Relaxed structures: Cs2HfF6

In Cs2HfF6, every Hf atom was replaced by Ti, Zr or Sn. Each began in the structure of Cs2HfF6, and the atoms and the lattice relaxed within its symmetry.

Cs2HfF6 (P-3m1), relaxed in mBEEF (VASP):
{"group": "P-3m1", "cell": {"a": 6.453, "c": 5.049}, "sites": [["Cs", "2d", "1/3", "2/3", 0.6921], ["F", "6i", 0.1486, 0.2972, 0.2179], ["Hf", "1a", 0, 0, 0]]}

Cs2HfF6 (P-3m1), relaxed in r2SCAN+SOC (our DFT code):
{"group": "P-3m1", "cell": {"a": 6.381, "c": 4.983}, "sites": [["Cs", "2d", "1/3", "2/3", 0.6969], ["F", "6i", 0.1513, 0.3026, 0.2221], ["Hf", "1a", 0, 0, 0]]}

Cs2HfF6 (P-3m1), relaxed in HSE06 (our DFT code):
{"group": "P-3m1", "cell": {"a": 6.456, "c": 5.114}, "sites": [["Cs", "2d", "1/3", "2/3", 0.6896], ["F", "6i", 0.1495, 0.299, 0.2171], ["Hf", "1a", 0, 0, 0]]}

Cs2HfF6 (P-3m1), relaxed in revPBE0+SOC (our DFT code):
{"group": "P-3m1", "cell": {"a": 6.58, "c": 5.303}, "sites": [["Cs", "2d", "1/3", "2/3", 0.6905], ["F", "6i", 0.147, 0.294, 0.2111], ["Hf", "1a", 0, 0, 0]]}

Cs2HfF6 (P-3m1), relaxed in optB88-vdW (CP2K):
{"group": "P-3m1", "cell": {"a": 6.371, "c": 4.899}, "sites": [["Cs", "2d", "1/3", "2/3", 0.7037], ["F", "6i", 0.1507, 0.3013, 0.2258], ["Hf", "1a", 0, 0, 0]]}

Cs2TiF6 (P-3m1), relaxed in PBEsol (our DFT code):
{"group": "P-3m1", "cell": {"a": 6.156, "c": 5.011}, "sites": [["Cs", "2d", "1/3", "2/3", 0.7011], ["F", "6i", 0.1458, 0.2915, 0.2102], ["Ti", "1a", 0, 0, 0]]}

Cs2TiF6 (P-3m1), relaxed in mBEEF (VASP):
{"group": "P-3m1", "cell": {"a": 6.288, "c": 5.06}, "sites": [["Cs", "2d", "1/3", "2/3", 0.6961], ["F", "6i", 0.1429, 0.2859, 0.2084], ["Ti", "1a", 0, 0, 0]]}

Cs2TiF6 (P-3m1), relaxed in r2SCAN+SOC (our DFT code):
{"group": "P-3m1", "cell": {"a": 6.206, "c": 4.978}, "sites": [["Cs", "2d", "1/3", "2/3", 0.6997], ["F", "6i", 0.1447, 0.2894, 0.2115], ["Ti", "1a", 0, 0, 0]]}

Cs2TiF6 (P-3m1), relaxed in HSE06 (our DFT code):
{"group": "P-3m1", "cell": {"a": 6.261, "c": 5.131}, "sites": [["Cs", "2d", "1/3", "2/3", 0.699], ["F", "6i", 0.1428, 0.2855, 0.2049], ["Ti", "1a", 0, 0, 0]]}

Cs2TiF6 (P-3m1), relaxed in revPBE0+SOC (our DFT code):
{"group": "P-3m1", "cell": {"a": 6.381, "c": 5.382}, "sites": [["Cs", "2d", "1/3", "2/3", 0.7097], ["F", "6i", 0.1405, 0.2809, 0.1968], ["Ti", "1a", 0, 0, 0]]}

Cs2TiF6 (P-3m1), relaxed in optB88-vdW (CP2K):
{"group": "P-3m1", "cell": {"a": 6.199, "c": 4.946}, "sites": [["Cs", "2d", "1/3", "2/3", 0.7028], ["F", "6i", 0.1463, 0.2925, 0.2134], ["Ti", "1a", 0, 0, 0]]}

Cs2ZrF6 (P-3m1), relaxed in PBEsol (our DFT code):
{"group": "P-3m1", "cell": {"a": 6.351, "c": 4.999}, "sites": [["Cs", "2d", "1/3", "2/3", 0.6961], ["F", "6i", 0.1528, 0.3057, 0.2219], ["Zr", "1a", 0, 0, 0]]}

Cs2ZrF6 (P-3m1), relaxed in mBEEF (VASP):
{"group": "P-3m1", "cell": {"a": 6.489, "c": 5.045}, "sites": [["Cs", "2d", "1/3", "2/3", 0.693], ["F", "6i", 0.1502, 0.3004, 0.2199], ["Zr", "1a", 0, 0, 0]]}

Cs2ZrF6 (P-3m1), relaxed in r2SCAN+SOC (our DFT code):
{"group": "P-3m1", "cell": {"a": 6.4, "c": 4.979}, "sites": [["Cs", "2d", "1/3", "2/3", 0.6976], ["F", "6i", 0.1521, 0.3043, 0.2228], ["Zr", "1a", 0, 0, 0]]}

Cs2ZrF6 (P-3m1), relaxed in HSE06 (our DFT code):
{"group": "P-3m1", "cell": {"a": 6.465, "c": 5.105}, "sites": [["Cs", "2d", "1/3", "2/3", 0.6898], ["F", "6i", 0.1499, 0.2998, 0.2175], ["Zr", "1a", 0, 0, 0]]}

Cs2ZrF6 (P-3m1), relaxed in revPBE0+SOC (our DFT code):
{"group": "P-3m1", "cell": {"a": 6.587, "c": 5.283}, "sites": [["Cs", "2d", "1/3", "2/3", 0.688], ["F", "6i", 0.1474, 0.2948, 0.212], ["Zr", "1a", 0, 0, 0]]}

Cs2ZrF6 (P-3m1), relaxed in optB88-vdW (CP2K):
{"group": "P-3m1", "cell": {"a": 6.396, "c": 4.923}, "sites": [["Cs", "2d", "1/3", "2/3", 0.704], ["F", "6i", 0.1531, 0.3061, 0.2264], ["Zr", "1a", 0, 0, 0]]}

Cs2SnF6 (P-3m1), relaxed in r2SCAN (our DFT code) (doubtful: two programs disagree under PBEsol):
{"group": "P-3m1", "cell": {"a": 6.326, "c": 5.0}, "sites": [["Cs", "2d", "1/3", "2/3", 0.6981], ["F", "6i", 0.1505, 0.301, 0.2189], ["Sn", "1a", 0, 0, 0]]}

Cs2SnF6 (P-3m1), relaxed in mBEEF (VASP):
{"group": "P-3m1", "cell": {"a": 6.419, "c": 5.067}, "sites": [["Cs", "2d", "1/3", "2/3", 0.6944], ["F", "6i", 0.149, 0.2981, 0.2168], ["Sn", "1a", 0, 0, 0]]}

Cs2SnF6 (P-3m1), relaxed in r2SCAN+SOC (our DFT code):
{"group": "P-3m1", "cell": {"a": 6.326, "c": 5.001}, "sites": [["Cs", "2d", "1/3", "2/3", 0.6983], ["F", "6i", 0.1505, 0.301, 0.2189], ["Sn", "1a", 0, 0, 0]]}

Cs2SnF6 (P-3m1), relaxed in HSE06 (our DFT code):
{"group": "P-3m1", "cell": {"a": 6.392, "c": 5.14}, "sites": [["Cs", "2d", "1/3", "2/3", 0.6952], ["F", "6i", 0.1485, 0.297, 0.2132], ["Sn", "1a", 0, 0, 0]]}

Cs2SnF6 (P-3m1), relaxed in revPBE0+SOC (our DFT code):
{"group": "P-3m1", "cell": {"a": 6.515, "c": 5.356}, "sites": [["Cs", "2d", "1/3", "2/3", 0.7017], ["F", "6i", 0.146, 0.292, 0.2063], ["Sn", "1a", 0, 0, 0]]}

Cs2SnF6 (P-3m1), relaxed in optB88-vdW (CP2K):
{"group": "P-3m1", "cell": {"a": 6.364, "c": 4.938}, "sites": [["Cs", "2d", "1/3", "2/3", 0.7019], ["F", "6i", 0.1525, 0.305, 0.2247], ["Sn", "1a", 0, 0, 0]]}

Cs2TiF6 (P-3m1), held on the lattice of Cs2HfF6, relaxed in r2SCAN (our DFT code) (doubtful: two programs disagree under PBEsol):
{"group": "P-3m1", "cell": {"a": 6.382, "c": 4.986}, "sites": [["Cs", "2d", "1/3", "2/3", 0.7048], ["F", "6i", 0.1413, 0.2827, 0.2105], ["Ti", "1a", 0, 0, 0]]}

Cs2TiF6 (P-3m1), held on the lattice of Cs2HfF6, relaxed in PBEsol (our DFT code) (doubtful: two programs disagree under PBEsol):
{"group": "P-3m1", "cell": {"a": 6.337, "c": 4.999}, "sites": [["Cs", "2d", "1/3", "2/3", 0.7087], ["F", "6i", 0.1423, 0.2846, 0.2098], ["Ti", "1a", 0, 0, 0]]}

Cs2TiF6 (P-3m1), held on the lattice of Cs2HfF6, relaxed in mBEEF (VASP):
{"group": "P-3m1", "cell": {"a": 6.452, "c": 5.051}, "sites": [["Cs", "2d", "1/3", "2/3", 0.699], ["F", "6i", 0.1399, 0.2799, 0.2082], ["Ti", "1a", 0, 0, 0]]}

Cs2TiF6 (P-3m1), held on the lattice of Cs2HfF6, relaxed in r2SCAN+SOC (our DFT code):
{"group": "P-3m1", "cell": {"a": 6.381, "c": 4.985}, "sites": [["Cs", "2d", "1/3", "2/3", 0.7044], ["F", "6i", 0.1414, 0.2827, 0.2106], ["Ti", "1a", 0, 0, 0]]}

Cs2TiF6 (P-3m1), held on the lattice of Cs2HfF6, relaxed in HSE06 (our DFT code):
{"group": "P-3m1", "cell": {"a": 6.466, "c": 5.097}, "sites": [["Cs", "2d", "1/3", "2/3", 0.7082], ["F", "6i", 0.139, 0.2781, 0.205], ["Ti", "1a", 0, 0, 0]]}

Cs2TiF6 (P-3m1), held on the lattice of Cs2HfF6, relaxed in revPBE0+SOC (our DFT code):
{"group": "P-3m1", "cell": {"a": 6.58, "c": 5.304}, "sites": [["Cs", "2d", "1/3", "2/3", 0.7196], ["F", "6i", 0.137, 0.2739, 0.1983], ["Ti", "1a", 0, 0, 0]]}

Cs2TiF6 (P-3m1), held on the lattice of Cs2HfF6, relaxed in optB88-vdW (CP2K):
{"group": "P-3m1", "cell": {"a": 6.368, "c": 4.899}, "sites": [["Cs", "2d", "1/3", "2/3", 0.7067], ["F", "6i", 0.1432, 0.2864, 0.2143], ["Ti", "1a", 0, 0, 0]]}
